Relaxed structures: Co3Si

Films of Co3Si with (100) faces were cut to different thicknesses. Each has the bulk's composition, and bare surfaces. The in-plane lattice was held at the bulk's, and all atoms relaxed.

Co3Si (Pmmn), spin-polarized, relaxed in r2SCAN+rVV10:
{"group": "Pmmn", "origin": 2, "cell": {"a": 4.0, "b": 4.872, "c": 4.297}, "sites": [["Co", "2a", 0.25, 0.25, 0.1528], ["Co", "4e", 0.25, 0.0021, 0.6578], ["Si", "2b", 0.25, 0.75, 0.1632]]}

The (100) surface of Co3Si (Pmmn), 4.0 Å film, spin-polarized, relaxed in r2SCAN:
8
Lattice="4.8781 0 0 0 4.3161 0 0 0 14.9772" pbc="T T F"
Co 0 3.496 6.397
Si 2.439 3.461 6.361
Co 1.254 1.3 6.545
Co 3.624 1.3 6.545
Co 1.185 3.017 8.432
Co 3.693 3.017 8.432
Co 2.439 0.82 8.58
Si 0 0.855 8.616

The (100) surface of Co3Si (Pmmn), 4.0 Å film, spin-polarized, relaxed in PBEsol:
8
Lattice="4.9286 0 0 0 4.2204 0 0 0 14.9772" pbc="T T F"
Co 1.244 1.43 6.526
Co 3.685 1.43 6.526
Si 2.464 3.532 6.478
Co 0 3.554 6.499
Si 0 0.689 8.499
Co 2.464 0.667 8.478
Co 1.22 2.791 8.452
Co 3.708 2.791 8.452

The (100) surface of Co3Si (Pmmn), 4.0 Å film, spin-polarized, relaxed in r2SCAN+rVV10:
8
Lattice="4.8711 0 0 0 4.2983 0 0 0 14.9772" pbc="T T F"
Si 2.436 3.443 6.355
Co 0 3.476 6.392
Co 1.25 1.29 6.549
Co 3.621 1.29 6.549
Co 1.185 3.008 8.428
Co 3.686 3.008 8.428
Co 2.436 0.822 8.586
Si 0 0.855 8.622

The (100) surface of Co3Si (Pmmn), 5.9 Å film, spin-polarized, relaxed in r2SCAN:
12
Lattice="4.8781 0 0 0 4.3161 0 0 0 16.9544" pbc="T T F"
Si 2.439 3.622 6.358
Co 1.232 1.473 6.506
Co 3.646 1.473 6.506
Co 0 3.624 6.527
Co 2.439 0.601 8.477
Si 0 0.705 8.477
Co 1.248 2.814 8.477
Co 3.63 2.814 8.477
Co 1.232 1.473 10.448
Co 3.646 1.473 10.448
Co 0 3.624 10.427
Si 2.439 3.622 10.596

The (100) surface of Co3Si (Pmmn), 5.9 Å film, spin-polarized, relaxed in PBEsol:
12
Lattice="4.9286 0 0 0 4.2204 0 0 0 16.9544" pbc="T T F"
Si 2.464 3.51 6.422
Co 1.241 1.411 6.525
Co 3.687 1.411 6.525
Co 0 3.527 6.53
Si 0 0.722 8.477
Co 2.464 0.653 8.477
Co 1.251 2.809 8.477
Co 3.678 2.809 8.477
Co 1.241 1.411 10.43
Co 3.687 1.411 10.43
Co 0 3.527 10.424
Si 2.464 3.51 10.533

The (100) surface of Co3Si (Pmmn), 5.9 Å film, spin-polarized, relaxed in r2SCAN+rVV10:
12
Lattice="4.8711 0 0 0 4.2983 0 0 0 16.9544" pbc="T T F"
Si 2.436 3.604 6.354
Co 1.231 1.464 6.507
Co 3.64 1.464 6.507
Co 0 3.608 6.528
Co 2.436 0.603 8.477
Si 0 0.705 8.477
Co 1.248 2.809 8.477
Co 3.623 2.809 8.477
Co 1.231 1.464 10.447
Co 3.64 1.464 10.447
Co 0 3.608 10.426
Si 2.436 3.604 10.601

The (100) surface of Co3Si (Pmmn), 7.9 Å film, spin-polarized, relaxed in r2SCAN:
16
Lattice="4.8781 0 0 0 4.3161 0 0 0 18.9316" pbc="T T F"
Si 2.439 3.644 6.348
Co 0 3.61 6.439
Co 1.246 1.481 6.477
Co 3.632 1.481 6.477
Si 0 0.711 8.363
Co 2.439 0.615 8.542
Co 1.244 2.829 8.457
Co 3.634 2.829 8.457
Co 0 3.701 10.39
Co 1.195 1.487 10.474
Co 3.683 1.487 10.474
Si 2.439 3.605 10.568
Co 2.439 0.706 12.493
Co 1.193 2.835 12.455
Co 3.685 2.835 12.455
Si 0 0.672 12.584

The (100) surface of Co3Si (Pmmn), 7.9 Å film, spin-polarized, relaxed in PBEsol:
16
Lattice="4.9286 0 0 0 4.2204 0 0 0 18.9316" pbc="T T F"
Co 1.245 1.408 6.517
Co 3.684 1.408 6.517
Co 0 3.524 6.518
Si 2.464 3.519 6.454
Si 0 0.732 8.457
Co 2.464 0.681 8.499
Co 1.243 2.814 8.461
Co 3.686 2.814 8.461
Co 0 3.54 10.433
Co 1.221 1.407 10.471
Co 3.707 1.407 10.471
Si 2.464 3.488 10.474
Co 2.464 0.696 12.414
Co 1.219 2.812 12.415
Co 3.709 2.812 12.415
Si 0 0.701 12.478

The (100) surface of Co3Si (Pmmn), 7.9 Å film, spin-polarized, relaxed in r2SCAN+rVV10:
16
Lattice="4.8711 0 0 0 4.2983 0 0 0 18.9316" pbc="T T F"
Si 2.436 3.629 6.346
Co 0 3.597 6.444
Co 1.244 1.476 6.482
Co 3.627 1.476 6.482
Si 0 0.711 8.371
Co 2.436 0.619 8.54
Co 1.243 2.822 8.459
Co 3.629 2.822 8.459
Co 0 3.68 10.392
Co 1.193 1.476 10.473
Co 3.678 1.476 10.473
Si 2.436 3.588 10.561
Co 1.192 2.822 12.45
Co 3.679 2.822 12.45
Co 2.436 0.702 12.487
Si 0 0.669 12.585
